Relaxed structures: InBP2

One point defect at a time was put into InBP2: P vacancy (4-fold site); In vacancy; P-on-In antisite. The perfect cell has 28 atoms. Its lattice was held, and the atoms relaxed.

A neutral P-on-In antisite in InBP2 (R3m), 28-atom cell, relaxed in PBEsol:
{"group": "R3", "cell": {"a": 9.599, "c": 18.803}, "sites": [["B", "3a", 0, 0, 0.7102], ["B", "9b", 0.0466, 0.8106, 0.3812], ["B", "9b", 0.1501, 0.4359, 0.7084], ["In", "9b", 0.0609, 0.8171, 0.875], ["In", "9b", 0.147, 0.419, 0.2093], ["P", "3a", 0, 0, 0.0715], ["P", "3a", 0, 0, 0.2355], ["P", "3a", 0, 0, 0.6064], ["P", "9b", 0.0384, 0.8186, 0.2785], ["P", "9b", 0.0489, 0.8087, 0.7413], ["P", "9b", 0.1428, 0.4255, 0.0761], ["P", "9b", 0.1475, 0.4192, 0.6057]]}
